Relaxed structures: MnIrCoGe

The amount of Sn in MnIrCoGe was varied, by putting it in place of one Ge atom in cells of 32 and 16 atoms. In each cell the atoms and the lattice relaxed.

MnIrCoGe (F-43m), spin-polarized, relaxed in PBEsol:
{"group": "F-43m", "cell": {"a": 5.881}, "sites": [["Co", "4c", 0.25, 0.25, 0.25], ["Ge", "4b", 0, 0, 0.5], ["Ir", "4d", 0.25, 0.25, 0.75], ["Mn", "4a", 0, 0, 0]]}

Sn substituting for Ge in MnIrCoGe (F-43m), 12.5% Sn, spin-polarized, relaxed in PBEsol:
{"group": "F-43m", "cell": {"a": 11.821}, "sites": [["Co", "16e", 0.1217, 0.1217, 0.6217], ["Co", "16e", 0.1255, 0.1255, 0.1255], ["Ge", "4c", 0.25, 0.25, 0.25], ["Ge", "24f", 0, 0, 0.2511], ["Ir", "16e", 0.121, 0.121, 0.879], ["Ir", "16e", 0.1254, 0.1254, 0.3746], ["Mn", "4a", 0, 0, 0], ["Mn", "4b", 0, 0, 0.5], ["Mn", "24g", 0.0001, 0.25, 0.25], ["Sn", "4d", 0.25, 0.25, 0.75]]}

Sn substituting for Ge in MnIrCoGe (F-43m), 25% Sn, spin-polarized, relaxed in PBEsol:
{"group": "P-43m", "cell": {"a": 5.94}, "sites": [["Co", "4e", 0.2443, 0.2443, 0.2443], ["Ge", "3d", 0, 0, 0.5], ["Ir", "4e", 0.2423, 0.2423, 0.7577], ["Mn", "1a", 0, 0, 0], ["Mn", "3c", 0, 0.5, 0.5], ["Sn", "1b", 0.5, 0.5, 0.5]]}

Sn substituting for Ge in MnIrCoGe (F-43m), 25% Sn, spin-polarized, relaxed in HSE06:
{"group": "P-43m", "cell": {"a": 6.033}, "sites": [["Co", "4e", 0.2451, 0.2451, 0.2451], ["Ge", "3d", 0, 0, 0.5], ["Ir", "4e", 0.2427, 0.2427, 0.7573], ["Mn", "1a", 0, 0, 0], ["Mn", "3c", 0, 0.5, 0.5], ["Sn", "1b", 0.5, 0.5, 0.5]]}
